Relaxed structures: IrAgCd4In2

In IrAgCd4In2, every In atom was replaced by Al or Ga. Each began in the structure of IrAgCd4In2, and the atoms and the lattice relaxed within its symmetry.

IrAgCd4Al2 (R3m), held on the lattice of IrAgCd4In2, relaxed in PBEsol (GPAW):
{"group": "R3m", "cell": {"a": 4.755, "c": 23.293}, "sites": [["Ag", "3a", 0, 0, 0.0013], ["Al", "3a", 0, 0, 0.3907], ["Al", "3a", 0, 0, 0.8626], ["Cd", "3a", 0, 0, 0.1289], ["Cd", "3a", 0, 0, 0.2524], ["Cd", "3a", 0, 0, 0.6207], ["Cd", "3a", 0, 0, 0.7419], ["Ir", "3a", 0, 0, 0.5014]]}
